Relaxed structures: YMoO3

A uniaxial stress strained YMoO3 along [001]. Positive strain is tensile. Indices refer to the conventional cell of the ordered crystal (Pnma). The atoms and the rest of the lattice relaxed, so that the only stress is the imposed one.

YMoO3 (Pnma), -1.2% uniaxial strain along [001], spin-polarized, not the ground state, relaxed in HSE06:
{"group": "Pnma", "cell": {"a": 5.795, "b": 7.865, "c": 5.331}, "sites": [["Mo", "4a", 0, 0, 0], ["O", "4c", 0.061, 0.75, 0.1331], ["O", "8d", 0.1919, 0.5687, 0.6829], ["Y", "4c", 0.0712, 0.25, 0.4757]]}

YMoO3 (Pnma), -1.2% uniaxial strain along [001], spin-polarized, not the ground state, relaxed in PBEsol (doubtful):
{"group": "Pnma", "cell": {"a": 5.925, "b": 7.529, "c": 5.139}, "sites": [["Mo", "4a", 0, 0, 0], ["O", "4c", 0.0645, 0.75, 0.1398], ["O", "8d", 0.1984, 0.5553, 0.6799], ["Y", "4c", 0.0821, 0.25, 0.4657]]}

YMoO3 (Pnma), -1.2% uniaxial strain along [001], spin-polarized, not the ground state, relaxed in r2SCAN:
{"group": "Pnma", "cell": {"a": 5.833, "b": 7.865, "c": 5.336}, "sites": [["Mo", "4a", 0, 0, 0], ["O", "4c", 0.0613, 0.75, 0.1341], ["O", "8d", 0.1909, 0.5679, 0.6807], ["Y", "4c", 0.0728, 0.25, 0.4756]]}

YMoO3 (Pnma), +1.2% uniaxial strain along [001], spin-polarized, not the ground state, relaxed in HSE06:
{"group": "Pnma", "cell": {"a": 5.745, "b": 7.806, "c": 5.461}, "sites": [["Mo", "4a", 0, 0, 0], ["O", "4c", 0.0619, 0.75, 0.135], ["O", "8d", 0.1906, 0.5671, 0.6853], ["Y", "4c", 0.0676, 0.25, 0.4799]]}

YMoO3 (Pnma), +1.2% uniaxial strain along [001], spin-polarized, not the ground state, relaxed in PBEsol (doubtful):
{"group": "Pnma", "cell": {"a": 5.861, "b": 7.499, "c": 5.264}, "sites": [["Mo", "4a", 0, 0, 0], ["O", "4c", 0.0644, 0.75, 0.1421], ["O", "8d", 0.1985, 0.5555, 0.6842], ["Y", "4c", 0.0796, 0.25, 0.4684]]}

YMoO3 (Pnma), +1.2% uniaxial strain along [001], spin-polarized, not the ground state, relaxed in r2SCAN:
{"group": "Pnma", "cell": {"a": 5.781, "b": 7.809, "c": 5.466}, "sites": [["Mo", "4a", 0, 0, 0], ["O", "4c", 0.0619, 0.75, 0.1363], ["O", "8d", 0.1898, 0.5665, 0.6837], ["Y", "4c", 0.0695, 0.25, 0.4795]]}

YMoO3 (Pnma), +2.4% uniaxial strain along [001], spin-polarized, not the ground state, relaxed in HSE06:
{"group": "Pnma", "cell": {"a": 5.718, "b": 7.779, "c": 5.525}, "sites": [["Mo", "4a", 0, 0, 0], ["O", "4c", 0.0621, 0.75, 0.1354], ["O", "8d", 0.1896, 0.5661, 0.6862], ["Y", "4c", 0.0656, 0.25, 0.4822]]}

YMoO3 (Pnma), +2.4% uniaxial strain along [001], spin-polarized, not the ground state, relaxed in PBEsol (doubtful):
{"group": "Pnma", "cell": {"a": 5.825, "b": 7.492, "c": 5.327}, "sites": [["Mo", "4a", 0, 0, 0], ["O", "4c", 0.0639, 0.75, 0.1428], ["O", "8d", 0.1986, 0.5556, 0.6864], ["Y", "4c", 0.0784, 0.25, 0.4697]]}

YMoO3 (Pnma), +2.4% uniaxial strain along [001], spin-polarized, not the ground state, relaxed in r2SCAN:
{"group": "Pnma", "cell": {"a": 5.753, "b": 7.783, "c": 5.53}, "sites": [["Mo", "4a", 0, 0, 0], ["O", "4c", 0.062, 0.75, 0.1368], ["O", "8d", 0.189, 0.5656, 0.6847], ["Y", "4c", 0.0675, 0.25, 0.4817]]}

YMoO3 (Pnma), +2.4% uniaxial strain along [001], other dimensions held, spin-polarized, not the ground state, relaxed in HSE06:
{"group": "Pnma", "cell": {"a": 5.769, "b": 7.836, "c": 5.525}, "sites": [["Mo", "4a", 0, 0, 0], ["O", "4c", 0.063, 0.75, 0.1346], ["O", "8d", 0.1903, 0.5667, 0.6863], ["Y", "4c", 0.0655, 0.25, 0.4815]]}

YMoO3 (Pnma), +2.4% uniaxial strain along [001], other dimensions held, spin-polarized, not the ground state, relaxed in PBEsol (doubtful):
{"group": "Pnma", "cell": {"a": 5.894, "b": 7.513, "c": 5.327}, "sites": [["Mo", "4a", 0, 0, 0], ["O", "4c", 0.0642, 0.75, 0.1418], ["O", "8d", 0.1991, 0.5557, 0.6862], ["Y", "4c", 0.079, 0.25, 0.4694]]}

YMoO3 (Pnma), +2.4% uniaxial strain along [001], other dimensions held, spin-polarized, not the ground state, relaxed in r2SCAN:
{"group": "Pnma", "cell": {"a": 5.808, "b": 7.836, "c": 5.53}, "sites": [["Mo", "4a", 0, 0, 0], ["O", "4c", 0.063, 0.75, 0.136], ["O", "8d", 0.1897, 0.5662, 0.6848], ["Y", "4c", 0.0673, 0.25, 0.4811]]}
